Relaxed structures: Ge2SeTe

A uniaxial stress strained a sheet of Ge2SeTe along a shortest lattice vector. Positive strain is tensile. The atoms and the rest of the lattice relaxed, so that the only stress is the imposed one.

A sheet of Ge2SeTe, -1.5% uniaxial strain along a shortest lattice vector, relaxed in PBEsol (VASP):
4
Lattice="0 -4.2412 0 3.9942 0 0 0 0 15.7761" pbc="T T F"
Te 0 -3.404 6.389
Ge 1.997 -1.462 6.745
Ge 0 -3.73 9.094
Se 1.997 -1.247 9.231

A sheet of Ge2SeTe, -1.5% uniaxial strain along a shortest lattice vector, relaxed in LDA (GPAW):
4
Lattice="0 -4.1778 0 3.9539 0 0 0 0 15.7761" pbc="T T F"
Te 0 -3.36 6.397
Ge 1.977 -1.437 6.753
Ge 0 -3.662 9.086
Se 1.977 -1.236 9.224

A sheet of Ge2SeTe, +1.5% uniaxial strain along a shortest lattice vector, relaxed in PBEsol (VASP):
4
Lattice="0 -4.1577 0 4.1158 0 0 0 0 15.7761" pbc="T T F"
Te 0 -3.346 6.391
Ge 2.058 -1.422 6.748
Ge 0 -3.649 9.089
Se 2.058 -1.233 9.231

A sheet of Ge2SeTe, +1.5% uniaxial strain along a shortest lattice vector, relaxed in LDA (GPAW):
4
Lattice="0 -4.0998 0 4.0744 0 0 0 0 15.7761" pbc="T T F"
Te 0 -3.305 6.401
Ge 2.037 -1.403 6.755
Ge 0 -3.584 9.081
Se 2.037 -1.222 9.222

A sheet of Ge2SeTe, +3% uniaxial strain along a shortest lattice vector, relaxed in PBEsol (VASP):
4
Lattice="0 -4.123 0 4.1766 0 0 0 0 15.7761" pbc="T T F"
Te 0 -3.321 6.394
Ge 2.088 -1.406 6.749
Ge 0 -3.616 9.087
Se 2.088 -1.226 9.229

A sheet of Ge2SeTe, +3% uniaxial strain along a shortest lattice vector, relaxed in LDA (GPAW):
4
Lattice="0 -4.0651 0 4.1346 0 0 0 0 15.7761" pbc="T T F"
Te 0 -3.28 6.404
Ge 2.067 -1.388 6.755
Ge 0 -3.551 9.08
Se 2.067 -1.215 9.22

A sheet of Ge2SeTe, +3% uniaxial strain along a shortest lattice vector, relaxed in MS0 (VASP):
4
Lattice="0 -4.1428 0 4.1914 0 0 0 0 15.7761" pbc="T T F"
Te 0 -3.314 6.391
Ge 2.096 -1.417 6.75
Ge 0 -3.672 9.092
Se 2.096 -1.211 9.227

A sheet of Ge2SeTe, +3% uniaxial strain along a shortest lattice vector, other dimensions held, relaxed in PBEsol (VASP):
4
Lattice="0 -4.1983 0 4.1766 0 0 0 0 15.7761" pbc="T T F"
Te 0 -3.362 6.409
Ge 2.088 -1.444 6.738
Ge 0 -3.709 9.095
Se 2.088 -1.228 9.217

A sheet of Ge2SeTe, +3% uniaxial strain along a shortest lattice vector, other dimensions held, relaxed in LDA (GPAW):
4
Lattice="0 -4.1365 0 4.1346 0 0 0 0 15.7761" pbc="T T F"
Te 0 -3.319 6.419
Ge 2.067 -1.424 6.745
Ge 0 -3.641 9.087
Se 2.067 -1.217 9.209

A sheet of Ge2SeTe, +3% uniaxial strain along a shortest lattice vector, other dimensions held, relaxed in MS0 (VASP):
4
Lattice="0 -4.2299 0 4.1914 0 0 0 0 15.7761" pbc="T T F"
Te 0 -3.403 6.393
Ge 2.096 -1.499 6.762
Ge 0 -3.71 9.077
Se 2.096 -1.205 9.227
